Computed properties of Co3GeSi (Cmcm)

The starting structure is that of Pt3Ge2 (Cmcm), with half of the Ge replaced by Si and Pt replaced by Co in one ordered arrangement.

How was it computed?
We optimised the atoms and lattice with plane-wave PBEsol in GPAW, keeping the symmetry. We then ran AM05 (VASP) and all-electron LDA (VWN) (FLEUR) on the result. For comparison we relaxed it with the machine-learned potential PET-OMat-S.

Computing times, on virtual CPUs of a shared Intel Xeon server
Method | k-points | One run
PBEsol (GPAW) | 13×13×5 | 7.8 min on 8 CPUs
AM05 (VASP) | 13×13×5 | not given
LDA (VWN) (FLEUR) | 13×13×5 | not given
PET-OMat-S | n/a | under 1 s on 1 CPU
One run is the wall time to compute the 10-atom cell from scratch, at fixed geometry with those k-points, plus any analysis of its bands, orbitals and charges, which differs between methods.

The density of states is a broadened average over interpolated bands, and can be 20% or more from the value at the Fermi level itself. The spins were started parallel, and another order may lie lower.

Where are the atoms?
Orthorhombic, Cmcm (No. 63), with a = 2.797 Å, b = 11.622 Å, c = 7.209 Å
Si 4c (0, 0.2299, 3/4)
Co 4c (0, 0.0349, 3/4), 8f (0, 0.1643, 0.060)
Ge 4b (0, 1/2, 0)

What does the calculation predict?
Property | Method and value
Formation energy (eV/atom) | PBEsol gives −0.271, PET-OMat-S gives −0.210
Spin moment per atom (μB) | PBEsol gives 0.25, AM05 gives 0.25, LDA (VWN) gives 0.17
Volume per atom (Å³) | PBEsol gives 11.72, PET-OMat-S gives 12.04
Bulk modulus (GPa) | PET-OMat-S gives 183
Density of states at E_F (states/eV per atom) | PBEsol gives 0.58, AM05 gives 0.64, LDA (VWN) gives 0.82

It has no band gap in PBEsol, and the states at the Fermi level are mainly Co d.

What is known of its stability?
At 0 K, PET-OMat-S finds no imaginary vibration in a supercell of 80 atoms.